Orthorhombic ZrRuGa from first principles

This crystal was derived from ScRuGa (Imma) by replacing Sc by Zr.

Method
We optimised the atoms and lattice with plane-wave r2SCAN in our DFT code, keeping the symmetry. For comparison we relaxed it with PBEsol (our DFT code).

Computing times, on virtual CPUs of a shared AMD EPYC server
Method | k-points | One run
r2SCAN (our DFT code) | 10×10×10 | 68 s on 1 CPU
PBEsol (our DFT code) | 10×10×10 | 66 s on 1 CPU
r2SCAN-L (VASP) | 10×10×10 | not given
r2SCAN+SOC (our DFT code) | 10×10×10 | 77 s on 2 CPUs
HSE06 (our DFT code) | 8×8×8 | 74 s on 6 CPUs
PBEsol+DMFT (w2dynamics) | 8×8×8 | not given
One run is the wall time to compute the 6-atom cell from scratch, at fixed geometry with those k-points, plus any analysis of its bands, orbitals and charges, which differs between methods. DMFT's k-points and times are for primitive cells, which can have fewer atoms, and one run covers its bands and all the iterations of its loop.

The plasma energy is the unscreened one, from the bands' slopes on the Fermi surface, which was sampled on a fine grid of its own, and not on the k-mesh. It is not the plasmon's energy, which is shifted by transitions between bands. Among metals that have been measured, Drude fits to optical data mostly come within 10% of such values for simple and noble metals. They are up to about 40% lower for transition metals and their compounds, and lower still for strongly correlated ones. The mean over directions is a root mean square. The product ρλ of resistivity and mean free path follows from the Fermi surface alone, which was sampled on a fine grid of its own, and not on the k-mesh. It assumes one mean free path λ for all electrons, and gives neither ρ nor λ by itself. The smaller it is, the less resistivity a thin film's or wire's surfaces add. As a guide to real films it is rough: among metals that have been measured, fits to resistivity against thickness match it for some, and are larger for most, at times tenfold. The mean over directions is a harmonic one.

Properties
Method | Formation energy (eV/atom) | Volume per atom (Å³) | Drude plasma energy (mean over directions), in eV | Resistivity times mean free path, ρλ (mean over directions), in 10⁻¹⁶ Ω m²
r2SCAN | −0.578 | 16.46 | 3.83 | 11.3
PBEsol | −0.548 | 16.14 | 3.73 | 11.5

It has no band gap in r2SCAN, and the states at the Fermi level are mainly Ru d and Zr d. It has none in HSE06 either. Dynamical mean-field theory (PBEsol+DMFT in w2dynamics; U = 4.7 eV and J = 0.62 eV on Ru d) describes the paramagnet at 600 K. Such results depend on U and J. The paramagnet is a Fermi liquid. It has a mass enhancement of 1.1 and no large unscreened d moment.

Stability
At 0 K, PBEsol finds it unstable, with imaginary vibration at the zone centre (down to 70i cm⁻¹).

Structure
data_ZrRuGa
_symmetry_space_group_name_H-M 'Imma'
_symmetry_Int_Tables_number 74
_cell_length_a 5.166
_cell_length_b 5.42
_cell_length_c 7.052
_cell_angle_alpha 90
_cell_angle_beta 90
_cell_angle_gamma 90
loop_
_atom_site_label
_atom_site_fract_x
_atom_site_fract_y
_atom_site_fract_z
Zr1 0 0.25 0.6339
Ga1 0.25 0.25 0.25
Ru1 0 0 0